Relaxed structures: CdZn2S2Se

In CdZn2S2Se, every Cd atom was replaced by Be or Mg. Each began in the structure of CdZn2S2Se, and the atoms and the lattice relaxed within its symmetry.

CdZn2S2Se (P3m1), relaxed in r2SCAN (VASP):
{"group": "P3m1", "cell": {"a": 3.982, "c": 9.836}, "sites": [["Cd", "1b", "1/3", "2/3", 0.3295], ["S", "1b", "1/3", "2/3", 0.0714], ["S", "1c", "2/3", "1/3", 0.4307], ["Se", "1a", 0, 0, 0.7515], ["Zn", "1a", 0, 0, 0.0006], ["Zn", "1c", "2/3", "1/3", 0.6663]]}

MgZn2S2Se (P3m1), relaxed in r2SCAN (VASP):
{"group": "P3m1", "cell": {"a": 3.938, "c": 9.648}, "sites": [["Mg", "1b", "1/3", "2/3", 0.334], ["S", "1b", "1/3", "2/3", 0.0797], ["S", "1c", "2/3", "1/3", 0.4195], ["Se", "1a", 0, 0, 0.7508], ["Zn", "1a", 0, 0, 0.0048], ["Zn", "1c", "2/3", "1/3", 0.6612]]}

MgZn2S2Se (P3m1), relaxed in PBEsol (Quantum ESPRESSO):
{"group": "P3m1", "cell": {"a": 3.919, "c": 9.606}, "sites": [["Mg", "1b", "1/3", "2/3", 0.3334], ["S", "1b", "1/3", "2/3", 0.0783], ["S", "1c", "2/3", "1/3", 0.4207], ["Se", "1a", 0, 0, 0.7511], ["Zn", "1a", 0, 0, 0.0048], ["Zn", "1c", "2/3", "1/3", 0.6617]]}

MgZn2S2Se (P3m1), held on the lattice of CdZn2S2Se, relaxed in r2SCAN (VASP):
{"group": "P3m1", "cell": {"a": 3.982, "c": 9.836}, "sites": [["Mg", "1b", "1/3", "2/3", 0.334], ["S", "1b", "1/3", "2/3", 0.0801], ["S", "1c", "2/3", "1/3", 0.4205], ["Se", "1a", 0, 0, 0.7508], ["Zn", "1a", 0, 0, 0.0036], ["Zn", "1c", "2/3", "1/3", 0.661]]}

MgZn2S2Se (P3m1), held on the lattice of CdZn2S2Se, relaxed in PBEsol (Quantum ESPRESSO):
{"group": "P3m1", "cell": {"a": 3.955, "c": 9.76}, "sites": [["Mg", "1b", "1/3", "2/3", 0.3335], ["S", "1b", "1/3", "2/3", 0.0786], ["S", "1c", "2/3", "1/3", 0.4216], ["Se", "1a", 0, 0, 0.751], ["Zn", "1a", 0, 0, 0.0038], ["Zn", "1c", "2/3", "1/3", 0.6615]]}
